Relaxed structures: ZrTiSnSe6

In ZrTiSnSe6, every Se atom was replaced by S or Te. Each began in the structure of ZrTiSnSe6, and the atoms and the lattice relaxed within its symmetry.

ZrTiSnSe6 (P3m1), relaxed in LDA (CP2K):
{"group": "P3m1", "cell": {"a": 3.665, "c": 17.712}, "sites": [["Se", "1b", "1/3", "2/3", 0.0859], ["Se", "1b", "1/3", "2/3", 0.4282], ["Se", "1b", "1/3", "2/3", 0.7487], ["Se", "1c", "2/3", "1/3", 0.2464], ["Se", "1c", "2/3", "1/3", 0.5854], ["Se", "1c", "2/3", "1/3", 0.9055], ["Sn", "1a", 0, 0, 0.3373], ["Ti", "1a", 0, 0, 0.667], ["Zr", "1a", 0, 0, 0.9957]]}

ZrTiSnS6 (P3m1), relaxed in HSE06+D3(BJ) (VASP):
{"group": "P3m1", "cell": {"a": 3.539, "c": 16.839}, "sites": [["S", "1b", "1/3", "2/3", 0.0841], ["S", "1b", "1/3", "2/3", 0.4242], ["S", "1b", "1/3", "2/3", 0.7465], ["S", "1c", "2/3", "1/3", 0.2485], ["S", "1c", "2/3", "1/3", 0.5888], ["S", "1c", "2/3", "1/3", 0.9079], ["Sn", "1a", 0, 0, 0.3363], ["Ti", "1a", 0, 0, 0.6677], ["Zr", "1a", 0, 0, 0.996]]}

ZrTiSnS6 (P3m1), relaxed in LDA (CP2K):
{"group": "P3m1", "cell": {"a": 3.523, "c": 16.71}, "sites": [["S", "1b", "1/3", "2/3", 0.0843], ["S", "1b", "1/3", "2/3", 0.4267], ["S", "1b", "1/3", "2/3", 0.7467], ["S", "1c", "2/3", "1/3", 0.2476], ["S", "1c", "2/3", "1/3", 0.5876], ["S", "1c", "2/3", "1/3", 0.907], ["Sn", "1a", 0, 0, 0.3372], ["Ti", "1a", 0, 0, 0.6672], ["Zr", "1a", 0, 0, 0.9957]]}

ZrTiSnTe6 (P3m1), relaxed in rVV10 (our DFT code):
{"group": "P3m1", "cell": {"a": 4.023, "c": 19.98}, "sites": [["Sn", "1a", 0, 0, 0.3367], ["Te", "1b", "1/3", "2/3", 0.0854], ["Te", "1b", "1/3", "2/3", 0.4303], ["Te", "1b", "1/3", "2/3", 0.7498], ["Te", "1c", "2/3", "1/3", 0.2432], ["Te", "1c", "2/3", "1/3", 0.5862], ["Te", "1c", "2/3", "1/3", 0.9051], ["Ti", "1a", 0, 0, 0.6679], ["Zr", "1a", 0, 0, 0.9954]]}

ZrTiSnTe6 (P3m1), relaxed in r2SCAN+rVV10 (VASP):
{"group": "P3m1", "cell": {"a": 3.981, "c": 20.002}, "sites": [["Sn", "1a", 0, 0, 0.3365], ["Te", "1b", "1/3", "2/3", 0.0847], ["Te", "1b", "1/3", "2/3", 0.4262], ["Te", "1b", "1/3", "2/3", 0.7485], ["Te", "1c", "2/3", "1/3", 0.2467], ["Te", "1c", "2/3", "1/3", 0.587], ["Te", "1c", "2/3", "1/3", 0.9068], ["Ti", "1a", 0, 0, 0.6677], ["Zr", "1a", 0, 0, 0.9958]]}

ZrTiSnTe6 (P3m1), relaxed in HSE06+D3(BJ) (VASP):
{"group": "P3m1", "cell": {"a": 3.875, "c": 18.951}, "sites": [["Sn", "1a", 0, 0, 0.3363], ["Te", "1b", "1/3", "2/3", 0.0905], ["Te", "1b", "1/3", "2/3", 0.4307], ["Te", "1b", "1/3", "2/3", 0.7527], ["Te", "1c", "2/3", "1/3", 0.2419], ["Te", "1c", "2/3", "1/3", 0.5823], ["Te", "1c", "2/3", "1/3", 0.9018], ["Ti", "1a", 0, 0, 0.6675], ["Zr", "1a", 0, 0, 0.9963]]}

ZrTiSnTe6 (P3m1), relaxed in LDA (CP2K):
{"group": "P3m1", "cell": {"a": 3.9, "c": 19.379}, "sites": [["Sn", "1a", 0, 0, 0.337], ["Te", "1b", "1/3", "2/3", 0.0869], ["Te", "1b", "1/3", "2/3", 0.4303], ["Te", "1b", "1/3", "2/3", 0.7508], ["Te", "1c", "2/3", "1/3", 0.2436], ["Te", "1c", "2/3", "1/3", 0.5848], ["Te", "1c", "2/3", "1/3", 0.9036], ["Ti", "1a", 0, 0, 0.6676], ["Zr", "1a", 0, 0, 0.9954]]}

ZrTiSnS6 (P3m1), held on the lattice of ZrTiSnSe6, relaxed in r2SCAN+D3(BJ) (our DFT code):
{"group": "P3m1", "cell": {"a": 3.728, "c": 18.409}, "sites": [["S", "1b", "1/3", "2/3", 0.0714], ["S", "1b", "1/3", "2/3", 0.4163], ["S", "1b", "1/3", "2/3", 0.7371], ["S", "1c", "2/3", "1/3", 0.2593], ["S", "1c", "2/3", "1/3", 0.5989], ["S", "1c", "2/3", "1/3", 0.917], ["Sn", "1a", 0, 0, 0.3378], ["Ti", "1a", 0, 0, 0.668], ["Zr", "1a", 0, 0, 0.9942]]}

ZrTiSnS6 (P3m1), held on the lattice of ZrTiSnSe6, relaxed in rVV10 (our DFT code):
{"group": "P3m1", "cell": {"a": 3.787, "c": 18.312}, "sites": [["S", "1b", "1/3", "2/3", 0.0731], ["S", "1b", "1/3", "2/3", 0.4189], ["S", "1b", "1/3", "2/3", 0.737], ["S", "1c", "2/3", "1/3", 0.2567], ["S", "1c", "2/3", "1/3", 0.5971], ["S", "1c", "2/3", "1/3", 0.9171], ["Sn", "1a", 0, 0, 0.3378], ["Ti", "1a", 0, 0, 0.6671], ["Zr", "1a", 0, 0, 0.9951]]}

ZrTiSnS6 (P3m1), held on the lattice of ZrTiSnSe6, relaxed in r2SCAN+rVV10 (VASP):
{"group": "P3m1", "cell": {"a": 3.733, "c": 18.479}, "sites": [["S", "1b", "1/3", "2/3", 0.0719], ["S", "1b", "1/3", "2/3", 0.4163], ["S", "1b", "1/3", "2/3", 0.736], ["S", "1c", "2/3", "1/3", 0.2599], ["S", "1c", "2/3", "1/3", 0.598], ["S", "1c", "2/3", "1/3", 0.9179], ["Sn", "1a", 0, 0, 0.3381], ["Ti", "1a", 0, 0, 0.667], ["Zr", "1a", 0, 0, 0.9949]]}

ZrTiSnS6 (P3m1), held on the lattice of ZrTiSnSe6, relaxed in HSE06+D3(BJ) (VASP):
{"group": "P3m1", "cell": {"a": 3.668, "c": 17.687}, "sites": [["S", "1b", "1/3", "2/3", 0.0765], ["S", "1b", "1/3", "2/3", 0.4177], ["S", "1b", "1/3", "2/3", 0.741], ["S", "1c", "2/3", "1/3", 0.2545], ["S", "1c", "2/3", "1/3", 0.5959], ["S", "1c", "2/3", "1/3", 0.9143], ["Sn", "1a", 0, 0, 0.3361], ["Ti", "1a", 0, 0, 0.6685], ["Zr", "1a", 0, 0, 0.9953]]}

ZrTiSnS6 (P3m1), held on the lattice of ZrTiSnSe6, relaxed in LDA (CP2K):
{"group": "P3m1", "cell": {"a": 3.666, "c": 17.703}, "sites": [["S", "1b", "1/3", "2/3", 0.0729], ["S", "1b", "1/3", "2/3", 0.4211], ["S", "1b", "1/3", "2/3", 0.7404], ["S", "1c", "2/3", "1/3", 0.2562], ["S", "1c", "2/3", "1/3", 0.5968], ["S", "1c", "2/3", "1/3", 0.9125], ["Sn", "1a", 0, 0, 0.3387], ["Ti", "1a", 0, 0, 0.6686], ["Zr", "1a", 0, 0, 0.9927]]}
